Crystal record: BaHfS3 (R-3)

The starting structure is a calculated one from the Alexandria database (agm003139814).

How was it computed?
The geometry is from HSE06 (VASP, 520 eV cutoff) under symmetry constraints. Values from r2SCAN (VASP) and the machine-learned potential MACE-MPA-0 follow a separate relaxation.

Computing times, on virtual CPUs of a shared Intel Xeon server
Method | k-points | One run
HSE06 (VASP) | 2×2×2 | 5.9 min on 4 CPUs
r2SCAN (VASP) | 5×5×5 | 4.3 min on 4 CPUs
revTPSS (VASP) | 5×5×5 | 3.9 min on 8 CPUs
TASK (VASP) | 5×5×5 | 6.5 min on 2 CPUs
HSE12 (VASP) | 3×3×3 | 6.2 min on 16 CPUs
MACE-MPA-0 | n/a | under 1 s on 1 CPU
One run is the wall time to compute the 10-atom cell from scratch, at fixed geometry with those k-points, plus any analysis of its bands, orbitals and charges, which differs between methods. Semilocal runs correct the energies, forces and stresses of HSE06 (VASP) for a coarse k-mesh, and a single run's time leaves them out.

A machine-learned potential finds that this structure, once disturbed, distorts and gains at least 12 meV per atom. The formation energy's elemental references include the S8 molecule. Optical values are for the mean permittivity over polarisations, from direct transitions, broadened by 0.1 eV or more, and lack excitons, local fields and phonons. They have a k-mesh of their own (8×8×8), which can leave them a few per cent off. For HSE06 they come from its own bands, often on a coarser mesh. The onset of absorption is not the band gap. In tests on known crystals, it was typically 23% too low in PBEsol and 8% too low in r2SCAN, but 9% too high with the hybrid HSE06. In tests on transparent crystals, the index at 589 nm was typically 11% too high in PBEsol and 6% too high in r2SCAN, and 3 or 4% off with the hybrid HSE06. The HSE06 k-mesh is coarse, which can put its gap about 0.1 eV off.

Where are the atoms?
The crystal is trigonal (R-3). Its primitive cell in extended XYZ format, in Å:
10
Lattice="3.4125 1.9702 6.6216 -3.4125 1.9702 6.6216 0 -3.9404 6.6216" pbc="T T T"
S -0.51 2.01 8.146
S 0.51 -2.01 11.719
S 1.996 -0.563 8.146
S -1.996 0.563 11.719
S -1.485 -1.447 8.146
S 1.485 1.447 11.719
Ba 0 0 17.315
Ba 0 0 2.549
Hf 0 0 13.171
Hf 0 0 6.694

What is known of its stability?
At 0 K, MACE-MPA-0 finds a vibration that is very soft or unstable.

What does the calculation predict?
Property | HSE06 | r2SCAN | MACE-MPA-0
Band gap (eV) | 3.51 | 2.92 | n/a
Formation energy (eV/atom) | −1.979 | −2.085 | −1.793
Volume per atom (Å³) | 26.71 | 26.78 | 27.31
Onset of strong absorption (10 per μm), in eV | 3.72 | 3.16 | n/a
Reflectance at 589 nm (%) | 17.9 | 20.9 | n/a

In HSE06 the gap is indirect; the valence edge is mainly S p.

What has been measured?
A sample of this composition has been made, with a cell that fits Pnma (Romagnoli et al., 2025).